Crystal record: In4GaSb5 (Imm2)

In4GaSb5 was derived from In4GaP5 (Imm2; itself made from InP by substitution) by replacing P by Sb.

Method
We optimised the atoms and lattice with plane-wave PBEsol in VASP, keeping the symmetry. For comparison we relaxed it with the machine-learned potential PET-OMAD-S.

Computing times, on virtual CPUs of a shared server
Method | k-points | One run
PBEsol (VASP) | 7×7×7 | 2.9 min on 8 CPUs
PET-OMAD-S | n/a | under 1 s on 1 CPU
One run is the wall time to compute the 10-atom cell from scratch, at fixed geometry with those k-points, plus any analysis of its bands, orbitals and charges, which differs between methods.

Properties
Formation energy (eV/atom): PBEsol gives −0.079, PET-OMAD-S gives −0.079
Volume per atom (Å³): PBEsol gives 33.37, PET-OMAD-S gives 33.32
Bulk modulus (GPa): PET-OMAD-S gives 41

It has no band gap in PBEsol.

Stability
At 0 K, PET-OMAD-S finds no imaginary vibration in a supercell of 40 atoms.

Structure
The crystal is orthorhombic (Imm2). Its primitive cell in extended XYZ format, in Å:
10
Lattice="-4.5522 0 0 0 0 -6.4377 2.2761 -11.3854 -3.2189" pbc="T T T"
Sb -2.276 -4.554 -1.654
Sb 0 -6.832 -4.873
Sb -2.276 -9.232 -8.089
Sb -2.276 0 -1.444
Sb 0 -2.153 -4.87
Ga 0 0 -6.425
In 0 -9.18 -6.43
In -2.276 -2.205 -3.211
In 0 -4.494 -6.448
In -2.276 -6.891 -3.229

In has 4 Sb at 2.81 to 2.83 Å; Ga has 4 Sb at 2.66 to 2.70 Å.